Relaxed structures: WMoSTe3

One point defect at a time was put into WMoSTe3: Te vacancy (site 3 of 3); W interstitial. The perfect cell has 24 atoms. Its lattice was held, and the atoms relaxed.

A neutral Te vacancy (site 3 of 3) in WMoSTe3 (P3m1), 24-atom cell, spin-polarized, relaxed in rev-vdW-DF2 (VASP):
{"group": "P3m1", "cell": {"a": 6.88, "c": 13.61}, "sites": [["Mo", "1c", "2/3", "1/3", 0.2702], ["Mo", "3d", 0.1626, 0.3253, 0.2694], ["S", "1a", 0, 0, 0.3751], ["S", "3d", 0.0073, 0.5037, 0.3745], ["Te", "1c", "2/3", "1/3", 0.605], ["Te", "1c", "2/3", "1/3", 0.8778], ["Te", "3d", 0.1662, 0.3324, 0.8786], ["Te", "3d", 0.1667, 0.3335, 0.6045], ["Te", "3d", 0.501, 0.002, 0.1315], ["W", "1a", 0, 0, 0.7414], ["W", "3d", 0.001, 0.5005, 0.7418]]}

A neutral W interstitial in WMoSTe3 (P3m1), 24-atom cell, relaxed in rev-vdW-DF2 (VASP):
25
Lattice="3.4402 -5.9586 0 -6.8804 0 0 0 0 -13.6098" pbc="T T T"
Te -1.72 -4.795 -12
Te 1.72 -4.819 -12.037
Te -3.463 -1.816 -12.027
Te 0.023 -1.816 -12.027
W -3.482 -3.792 -10.184
W 0.042 -3.792 -10.184
W -1.72 -0.838 -10.177
W -5.16 -0.82 -10.145
Te -1.72 -4.716 -8.379
Te 1.72 -4.816 -8.294
Te -3.442 -1.822 -8.301
Te 0.002 -1.822 -8.301
S -5.16 -0.215 -5.81
S -3.575 -4.046 -5.039
S 0.135 -4.046 -5.039
S -1.72 -1.161 -5.025
W -5.16 -2.21 -4.933
Mo -1.72 -4.961 -3.651
Mo 1.72 -5.204 -3.54
Mo -3.152 -2.211 -3.398
Mo -0.288 -2.211 -3.398
Te -5.16 -1.148 -1.897
Te -3.418 -4.197 -1.611
Te -0.022 -4.197 -1.611
Te -1.72 -1.026 -1.404
